V3InN4 (Pm-3m)

This crystal was built from ZrN (Fm-3m) by replacing 25% of the Zr by In in an ordered pattern, then replacing Zr by Hf, then replacing Hf by V.

PBE: plane-wave DFT (our DFT code), gave the structure
MACE-MPA-0: machine-learned potential, relaxed for itself
r2SCAN: meta-GGA DFT (our DFT code), relaxed for itself

Computing times, on virtual CPUs of a shared Intel Xeon (Granite Rapids) server
Method | k-points | One run
PBE (our DFT code) | 9×9×9 | 63 s on 1 CPU
r2SCAN (our DFT code) | 9×9×9 | 1.9 min on 1 CPU
MACE-MPA-0 | n/a | under 1 s on 1 CPU
One run is the wall time to compute the 8-atom cell from scratch, at fixed geometry with those k-points, plus any analysis of its bands, orbitals and charges, which differs between methods.

A machine-learned potential finds that this structure, once disturbed, distorts and gains at least 25 meV per atom. The density of states is a broadened average over interpolated bands, and can be 20% or more from the value at the Fermi level itself. Bulk V3InN4 was computed with parallel spins. At its relaxed geometry under PBE, the lower of two antiparallel starts ends about 65 meV per magnetic atom lower, so the moment, gap and stability given are not the ground state's.

The crystal is cubic (Pm-3m). Its primitive cell in POSCAR format:
V3InN4
1.0
4.3214 0 0
0 4.3214 0
0 0 4.3214
N In V
4 1 3
Direct
0 0 0
0 0.5 0.5
0.5 0 0.5
0.5 0.5 0
0.5 0.5 0.5
0.5 0 0
0 0.5 0
0 0 0.5

Formation energy (eV/atom): PBE gives −0.318, MACE-MPA-0 gives −0.388
Spin moment per atom (μB): PBE gives 0.50, r2SCAN gives 0.66
Volume per atom (Å³): PBE gives 10.09, MACE-MPA-0 gives 10.24
Bulk modulus (GPa): PBE gives 223, MACE-MPA-0 gives 221
Density of states at E_F (states/eV per atom): PBE gives 0.77, r2SCAN gives 0.67
Shear modulus (GPa): PBE gives 113, MACE-MPA-0 gives 63

It has no band gap in PBE, and the states at the Fermi level are mainly V d. All-electron LDA in the program FLEUR disagrees on the spin moment per atom, giving 0.33 μB.

At 0 K, PBE finds it unstable in this magnetic order.